Relaxed structures: Fe3Ir

One point defect at a time was put into Fe3Ir: Fe vacancy (next to 8 Fe); Ir vacancy; Fe-on-Ir antisite. The perfect cell has 32 atoms. Its lattice was held, and the atoms relaxed.

A neutral Fe vacancy (next to 8 Fe) in Fe3Ir (Fm-3m), 32-atom cell, spin-polarized, relaxed in r2SCAN:
{"group": "Fm-3m", "cell": {"a": 11.762}, "sites": [["Fe", "4b", 0, 0, 0.5], ["Fe", "24d", 0, 0.25, 0.25], ["Fe", "32f", 0.1216, 0.1216, 0.1216], ["Fe", "32f", 0.126, 0.126, 0.374], ["Ir", "8c", 0.25, 0.25, 0.25], ["Ir", "24e", 0, 0, 0.2519]]}

A neutral Fe vacancy (next to 8 Fe) in Fe3Ir (Fm-3m), 32-atom cell, spin-polarized, relaxed in PBEsol:
{"group": "Fm-3m", "cell": {"a": 11.605}, "sites": [["Fe", "4b", 0, 0, 0.5], ["Fe", "24d", 0, 0.25, 0.25], ["Fe", "32f", 0.1228, 0.1228, 0.1228], ["Fe", "32f", 0.1253, 0.1253, 0.3747], ["Ir", "8c", 0.25, 0.25, 0.25], ["Ir", "24e", 0, 0, 0.2507]]}

A neutral Fe vacancy (next to 8 Fe) in Fe3Ir (Fm-3m), 32-atom cell, spin-polarized, relaxed in r2SCAN+rVV10:
{"group": "Fm-3m", "cell": {"a": 11.724}, "sites": [["Fe", "4b", 0, 0, 0.5], ["Fe", "24d", 0, 0.25, 0.25], ["Fe", "32f", 0.1216, 0.1216, 0.1216], ["Fe", "32f", 0.126, 0.126, 0.374], ["Ir", "8c", 0.25, 0.25, 0.25], ["Ir", "24e", 0, 0, 0.2519]]}

A neutral Ir vacancy in Fe3Ir (Fm-3m), 32-atom cell, spin-polarized, relaxed in r2SCAN:
{"group": "Fm-3m", "cell": {"a": 11.762}, "sites": [["Fe", "8c", 0.25, 0.25, 0.25], ["Fe", "24e", 0, 0, 0.2479], ["Fe", "32f", 0.1194, 0.1194, 0.3806], ["Fe", "32f", 0.1257, 0.1257, 0.1257], ["Ir", "4a", 0, 0, 0], ["Ir", "24d", 0, 0.25, 0.25]]}

A neutral Ir vacancy in Fe3Ir (Fm-3m), 32-atom cell, spin-polarized, relaxed in PBEsol:
{"group": "Fm-3m", "cell": {"a": 11.605}, "sites": [["Fe", "8c", 0.25, 0.25, 0.25], ["Fe", "24e", 0, 0, 0.2491], ["Fe", "32f", 0.12, 0.12, 0.38], ["Fe", "32f", 0.1255, 0.1255, 0.1255], ["Ir", "4a", 0, 0, 0], ["Ir", "24d", 0, 0.25, 0.25]]}

A neutral Ir vacancy in Fe3Ir (Fm-3m), 32-atom cell, spin-polarized, relaxed in r2SCAN+rVV10:
{"group": "Fm-3m", "cell": {"a": 11.724}, "sites": [["Fe", "8c", 0.25, 0.25, 0.25], ["Fe", "24e", 0, 0, 0.2478], ["Fe", "32f", 0.1193, 0.1193, 0.3807], ["Fe", "32f", 0.1257, 0.1257, 0.1257], ["Ir", "4a", 0, 0, 0], ["Ir", "24d", 0, 0.25, 0.25]]}

A neutral Fe-on-Ir antisite in Fe3Ir (Fm-3m), 32-atom cell, spin-polarized, relaxed in r2SCAN:
{"group": "Fm-3m", "cell": {"a": 11.762}, "sites": [["Fe", "4b", 0, 0, 0.5], ["Fe", "8c", 0.25, 0.25, 0.25], ["Fe", "24e", 0, 0, 0.2513], ["Fe", "32f", 0.1236, 0.1236, 0.3764], ["Fe", "32f", 0.1252, 0.1252, 0.1252], ["Ir", "4a", 0, 0, 0], ["Ir", "24d", 0, 0.25, 0.25]]}

A neutral Fe-on-Ir antisite in Fe3Ir (Fm-3m), 32-atom cell, spin-polarized, relaxed in PBEsol:
{"group": "Fm-3m", "cell": {"a": 11.605}, "sites": [["Fe", "4b", 0, 0, 0.5], ["Fe", "8c", 0.25, 0.25, 0.25], ["Fe", "24e", 0, 0, 0.2508], ["Fe", "32f", 0.123, 0.123, 0.377], ["Fe", "32f", 0.1251, 0.1251, 0.1251], ["Ir", "4a", 0, 0, 0], ["Ir", "24d", 0, 0.25, 0.25]]}

A neutral Fe-on-Ir antisite in Fe3Ir (Fm-3m), 32-atom cell, spin-polarized, relaxed in r2SCAN+rVV10:
{"group": "Fm-3m", "cell": {"a": 11.724}, "sites": [["Fe", "4b", 0, 0, 0.5], ["Fe", "8c", 0.25, 0.25, 0.25], ["Fe", "24e", 0, 0, 0.2512], ["Fe", "32f", 0.1235, 0.1235, 0.3765], ["Fe", "32f", 0.1252, 0.1252, 0.1252], ["Ir", "4a", 0, 0, 0], ["Ir", "24d", 0, 0.25, 0.25]]}
